Relaxed structures: WMoTe4

Biaxial strain was applied to a sheet of WMoTe4 in its plane. Positive strain is tensile. Only the atoms relaxed in the strained cells.

A sheet of WMoTe4, -1.5% biaxial strain in its plane, relaxed in PBEsol (GPAW):
6
Lattice="3.3608 0 0 0 6.1635 0 0 0 17.1443" pbc="T T F"
Te 0 4.361 6.486
Te 1.68 1.331 7.073
W 1.68 3.727 8.477
Mo 0 5.956 8.666
Te 0 2.186 10.07
Te 1.68 5.318 10.653

A sheet of WMoTe4, -0.75% biaxial strain in its plane, relaxed in PBEsol (GPAW):
6
Lattice="3.3864 0 0 0 6.2105 0 0 0 17.1443" pbc="T T F"
Te 0 4.392 6.495
Te 1.693 1.341 7.087
W 1.693 3.758 8.476
Mo 0 5.999 8.667
Te 0 2.205 10.056
Te 1.693 5.359 10.644

A sheet of WMoTe4, +0.75% biaxial strain in its plane, relaxed in PBEsol (GPAW):
6
Lattice="3.4376 0 0 0 6.3043 0 0 0 17.1443" pbc="T T F"
Te 0 4.454 6.513
Te 1.719 1.359 7.114
W 1.719 3.818 8.474
Mo 0 6.086 8.669
Te 0 2.243 10.029
Te 1.719 5.442 10.626

A sheet of WMoTe4, +1.5% biaxial strain in its plane, relaxed in PBEsol (GPAW):
6
Lattice="3.4632 0 0 0 6.3513 0 0 0 17.1443" pbc="T T F"
Te 0 4.486 6.522
Te 1.732 1.368 7.127
W 1.732 3.847 8.473
Mo 0 6.13 8.67
Te 0 2.262 10.016
Te 1.732 5.483 10.617
